Crystal record: NbIrCoCu (F-43m)

This crystal was built from TiIrCoAl (F-43m) by replacing Al by Cu, then replacing Ti by Nb.

How was it computed?
The geometry is from PBEsol (GPAW, 650 eV cutoff) under symmetry constraints. Single-point runs followed with the hybrid HSE06 (VASP). Values from the machine-learned potential MACE-MPA-0 and r2SCAN (VASP) follow a separate relaxation.

Computing times, on virtual CPUs of a shared AMD EPYC server
Method | k-points | One run
PBEsol (GPAW) | 11×11×11 | 58 s on 2 CPUs
r2SCAN (VASP) | 11×11×11 | not given
MS-PBEl (VASP) | 11×11×11 | not given
HSE06 (VASP) | 10×10×10 | not given
RPA@PBEsol (VASP) | n/a | not given
MACE-MPA-0 | n/a | under 1 s on 1 CPU
One run is the wall time to compute the 4-atom cell from scratch, at fixed geometry with those k-points, plus any analysis of its bands, orbitals and charges, which differs between methods. HSE06 (VASP) takes its exact exchange from every second k-point along each axis. The RPA's time for a cell covers about twenty starts of its program, on the primitive cell and several k-meshes, which count as one run.

The properties listed below are for a state with no moment on Co. The Fermi velocity is from interpolated bands, which at times puts it 10 to 20% too low. HSE06 tends to make a metal's bands too wide and its moments too large, so a GGA is often nearer to measurement. The density of states is a broadened average over interpolated bands, and can be 20% or more from the value at the Fermi level itself.

Where are the atoms?
The crystal is cubic (F-43m). Its primitive cell in POSCAR format:
NbIrCoCu
1.0
0 2.9894 2.9894
2.9894 0 2.9894
2.9894 2.9894 0
Cu Nb Co Ir
1 1 1 1
Direct
0.5 0.5 0.5
0 0 0
0.75 0.75 0.75
0.25 0.25 0.25

What does the calculation predict?
Formation energy (eV/atom): PBEsol gives −0.175, MACE-MPA-0 gives −0.156, r2SCAN gives −0.172
Volume per atom (Å³): PBEsol gives 13.36, MACE-MPA-0 gives 13.98, r2SCAN gives 13.56
Bulk modulus (GPa): r2SCAN gives 247
Density of states at E_F (states/eV per atom): PBEsol gives 0.36, HSE06 gives 0.10, r2SCAN gives 0.34
Shear modulus (GPa): r2SCAN gives 51
Highest phonon at Γ (cm⁻¹): MACE-MPA-0 gives 193, r2SCAN gives 221
Mean Fermi velocity (10⁵ m/s): PBEsol gives 3.2, r2SCAN gives 3.1

It has no band gap in PBEsol. It has none in HSE06 either.

What is known of its stability?
At 0 K, r2SCAN finds no imaginary vibration at the zone centre, though MACE-MPA-0 finds almost no stiffness against one strain. The RPA's numerical error is about 5 meV per atom in a crystal with a clear gap and 15 in one without (40 in a magnetic metal), or at times three times that, so it doesn't resolve smaller differences. Its formation energies count from magnetic elements whose own energies can be 0.1 to 0.2 eV per atom off. In RPA@PBEsol (VASP), at the PBEsol geometry and so with some strain energy, this crystal's formation energy from the elements is −0.164 eV/atom.